CoSi3P3 (P21)

The starting structure is Materials Project mp-29187.

Method
VASP relaxed the atoms and the lattice in PBE, with PBE PAW potentials (Si, P, Co), a 520 eV cutoff, Gaussian smearing of 0.1 eV and 5×5×2 k-points along the computed cell's own vectors. The spins are collinear and spin–orbit coupling is left out, so no moment has an orbital part. An atom's moment is the part within a sphere round it, so the atoms' moments needn't add up to the cell's.

Computing times, on virtual CPUs of a shared Intel Xeon server
Method | k-points | Work | Runs | Total CPU time
PBE (VASP) | 5×5×2 | 1 cell of 28 atoms, relaxed | 4 | 2.4 h
A total includes any relaxation, mostly from another method's geometry, and further runs for band edges, spin states, other properties or references, whose cells and meshes can differ.

The PBE formation energy is against the pure elements, each relaxed by the same method, and has no fitted corrections. In a test on known compounds, such values lay typically 0.05 eV per atom from measured enthalpies, and over 0.18 in one case of ten. It doesn't show whether the crystal is stable against other compounds.

Structure
The crystal is monoclinic (P21). Its 28-atom cell in fractional coordinates:
a, b, c = 5.925, 5.724, 12.791 Å; α, β, γ = 90°, 90.11°, 90°
Si 0.8266 0.4703 0.3196
Si 0.1734 0.9703 0.6804
Si 0.372 0.4349 0.2234
Si 0.628 0.9349 0.7766
Si 0.0779 0.8319 0.9544
Si 0.9221 0.3319 0.0456
Si 0.4733 0.4018 0.6718
Si 0.5267 0.9018 0.3282
Si 0.9361 0.5022 0.5729
Si 0.0639 0.0022 0.4271
Si 0.3614 0.4142 0.9274
Si 0.6386 0.9142 0.0726
P 0.9749 0.0913 0.8263
P 0.0251 0.5913 0.1737
P 0.4381 0.0156 0.9272
P 0.5619 0.5156 0.0728
P 0.8755 0.1069 0.5736
P 0.1245 0.6069 0.4264
P 0.3458 0.0415 0.1795
P 0.6542 0.5415 0.8205
P 0.8678 0.0754 0.2794
P 0.1322 0.5754 0.7206
P 0.5852 0.6634 0.5492
P 0.4148 0.1634 0.4508
Co 0.0066 0.4645 0.8787
Co 0.9934 0.9645 0.1213
Co 0.5188 0.0331 0.614
Co 0.4812 0.5331 0.386

Spin moments in μB, in the same order of atoms:
PBE: 0.00 0.00 0.00 0.00 0.00 0.00 0.00 0.00 0.00 0.00 0.00 0.00 0.00 0.00 0.00 0.00 0.00 0.00 0.00 0.00 0.00 0.00 0.00 0.00 0.00 0.00 0.00 0.00

Results
Property | Method and value
Net spin moment of the 28-atom cell | PBE gives 0.00 μB
Formation energy | PBE gives −0.333 eV/atom
Volume | PBE gives 15.49 Å³ per atom

In PBE the state given has no atom with a moment of 0.1 μB or more, and a gap at the computed k-points. Its spins started with sizes of 2.5 μB on Co. The crystal was first relaxed from a start with parallel spins, and two other patterns of signs were then tried at that geometry. Both ended with much the same moments as the first. An order that wasn't tried may lie lower. The relaxation kept the symmetry of the atoms and their starting spins. Any distortions of under 0.02 Å were then averaged out.